Relaxed structures: Y3Cu4Zn2

Films of Y3Cu4Zn2 with (010) faces were cut to different thicknesses. Each has the bulk's composition, and bare surfaces. Indices refer to the conventional cell of the ordered crystal (C2/m). The in-plane lattice was held at the bulk's, and all atoms relaxed.

Y3Cu4Zn2 (C2/m), relaxed in PBEsol:
{"group": "C2/m", "cell": {"a": 10.117, "b": 4.274, "c": 8.143, "beta": 113.29}, "sites": [["Cu", "4i", 0.0806, 0, 0.4132], ["Cu", "4i", 0.2278, 0.5, 0.0628], ["Y", "2a", 0, 0, 0], ["Y", "4i", 0.1452, 0.5, 0.6881], ["Zn", "4i", 0.1507, 0.5, 0.3159]]}

The (010) surface of Y3Cu4Zn2 (C2/m), 4.3 Å film, relaxed in r2SCAN:
18
Lattice="8.1919 0.0671 0 -3.9473 9.5313 0 0 0 15.1373" pbc="T T F"
Y 5.139 3.15 6.156
Y -0.894 6.449 6.156
Y 0 0 6.361
Zn 2.04 2.747 6.576
Zn 2.205 6.851 6.576
Cu -0.344 3.265 7.003
Cu 4.589 6.334 7.003
Cu 2.914 0.349 7.267
Cu 1.331 9.249 7.267
Cu 3.304 4.484 7.871
Cu 0.94 5.115 7.871
Cu 6.563 1.568 8.134
Cu -2.318 8.03 8.134
Zn 4.178 2.086 8.562
Zn 0.066 7.513 8.562
Y -1.974 4.766 8.777
Y 1.08 1.683 8.981
Y 3.165 7.915 8.981

The (010) surface of Y3Cu4Zn2 (C2/m), 4.3 Å film, relaxed in PBEsol:
18
Lattice="8.143 -0.0002 0 -4.0001 9.2927 0 0 0 15.1373" pbc="T T F"
Y 0 0 6.302
Y 4.994 2.885 6.275
Y -0.851 6.408 6.275
Zn 1.899 2.777 6.401
Zn 2.243 6.515 6.401
Cu -0.437 3.25 6.993
Cu 4.58 6.043 6.993
Cu 2.908 0.39 7.156
Cu 1.235 8.903 7.156
Cu 3.235 4.256 7.982
Cu 0.908 5.036 7.982
Cu 6.58 1.396 8.144
Cu -2.437 7.896 8.144
Zn 4.244 1.869 8.737
Zn -0.101 7.424 8.737
Y -2 4.646 8.835
Y 1.149 1.761 8.862
Y 2.994 7.531 8.862

The (010) surface of Y3Cu4Zn2 (C2/m), 6.4 Å film, relaxed in r2SCAN:
27
Lattice="8.1919 0.0671 0 -3.9473 9.5313 0 0 0 17.2746" pbc="T T F"
Zn 2.295 1.853 6.423
Zn 1.949 7.746 6.423
Cu -0.135 2.409 6.49
Cu 3.193 4.212 6.539
Cu 1.052 5.386 6.539
Cu 4.38 7.189 6.49
Y 5.33 1.251 6.679
Y -1.085 8.347 6.679
Y -1.974 4.766 6.841
Y 0 0 8.637
Cu 3.075 0.866 8.637
Cu 6.683 2.614 8.637
Zn 4.226 3.269 8.637
Y 1.137 3.436 8.637
Y 3.108 6.162 8.637
Zn 0.019 6.329 8.637
Cu -2.439 6.985 8.637
Cu 1.17 8.733 8.637
Y -1.974 4.766 10.434
Y 5.33 1.251 10.595
Y -1.085 8.347 10.595
Cu 3.193 4.212 10.735
Cu 1.052 5.386 10.735
Cu -0.135 2.409 10.785
Cu 4.38 7.189 10.785
Zn 2.295 1.853 10.851
Zn 1.949 7.746 10.851

The (010) surface of Y3Cu4Zn2 (C2/m), 6.4 Å film, relaxed in PBEsol:
27
Lattice="8.143 -0.0002 0 -4.0001 9.2927 0 0 0 17.2746" pbc="T T F"
Zn 2.296 1.825 6.413
Zn 1.847 7.468 6.413
Cu -0.135 2.403 6.482
Cu 3.202 4.177 6.526
Cu 0.941 5.116 6.526
Cu 4.278 6.89 6.482
Y 5.3 1.172 6.664
Y -1.157 8.121 6.664
Y -2 4.646 6.841
Y 0 0 8.637
Cu 3.043 0.801 8.637
Cu 6.632 2.48 8.637
Zn 4.179 3.149 8.637
Y 1.14 3.308 8.637
Y 3.003 5.985 8.637
Zn -0.036 6.144 8.637
Cu -2.489 6.813 8.637
Cu 1.099 8.491 8.637
Y -2 4.646 10.434
Y 5.3 1.172 10.611
Y -1.157 8.121 10.611
Cu 3.202 4.177 10.748
Cu 0.941 5.116 10.748
Cu -0.135 2.403 10.792
Cu 4.278 6.89 10.792
Zn 2.296 1.825 10.862
Zn 1.847 7.468 10.862

The (010) surface of Y3Cu4Zn2 (C2/m), 8.5 Å film, relaxed in r2SCAN:
36
Lattice="8.1919 0.0671 0 -3.9473 9.5313 0 0 0 19.4119" pbc="T T F"
Zn 2.547 2.416 6.478
Cu 0.937 4.752 6.532
Cu 3.307 4.847 6.532
Zn 1.697 7.183 6.478
Cu 0.018 2.424 6.648
Cu 4.227 7.174 6.648
Y 5.419 1.133 6.697
Y -1.974 4.766 6.673
Y -1.175 8.465 6.697
Zn 4.238 3.438 8.416
Zn 0.007 6.161 8.416
Cu 3 0.972 8.532
Cu 1.245 8.626 8.532
Cu 6.704 2.695 8.551
Cu -2.459 6.904 8.551
Y 0 0 8.875
Y 1.186 3.389 8.987
Y 3.059 6.209 8.987
Y 5.032 1.443 10.425
Y -0.788 8.155 10.425
Y -1.974 4.766 10.536
Cu -0.485 2.138 10.861
Cu 3.218 3.86 10.88
Cu 1.026 5.738 10.88
Cu 4.73 7.46 10.861
Zn 1.981 1.395 10.996
Zn 2.264 8.203 10.996
Y 0 0 12.739
Y 0.799 3.7 12.715
Y 3.446 5.899 12.715
Cu 6.2 2.409 12.764
Cu -1.956 7.19 12.764
Cu 5.281 0.081 12.879
Zn 3.671 2.417 12.933
Zn 0.574 7.181 12.933
Cu -1.036 9.517 12.879

The (010) surface of Y3Cu4Zn2 (C2/m), 8.5 Å film, relaxed in PBEsol:
36
Lattice="8.143 -0.0002 0 -4.0001 9.2927 0 0 0 19.4119" pbc="T T F"
Zn 2.497 2.269 6.48
Cu 0.886 4.619 6.523
Cu 3.257 4.673 6.523
Zn 1.646 7.023 6.48
Cu -0.024 2.307 6.649
Cu 4.167 6.986 6.649
Y 5.389 1.039 6.685
Y -2 4.646 6.667
Y -1.246 8.254 6.685
Zn 4.185 3.297 8.428
Zn -0.042 5.996 8.428
Cu 2.987 0.91 8.569
Cu 6.63 2.572 8.568
Cu -2.487 6.721 8.568
Cu 1.156 8.383 8.569
Y 0 0 8.831
Y 1.147 3.283 8.953
Y 2.996 6.01 8.953
Y 4.996 1.364 10.459
Y -0.853 7.929 10.459
Y -2 4.646 10.58
Cu -0.487 2.074 10.844
Cu 3.156 3.736 10.843
Cu 0.987 5.556 10.843
Cu 4.63 7.218 10.844
Zn 1.958 1.349 10.984
Zn 2.185 7.943 10.984
Y 0 0 12.745
Y 0.754 3.607 12.726
Y 3.389 5.685 12.726
Cu 6.167 2.339 12.762
Cu -2.024 6.953 12.762
Cu 5.257 0.027 12.889
Zn 3.646 2.377 12.932
Zn 0.497 6.915 12.932
Cu -1.114 9.266 12.889
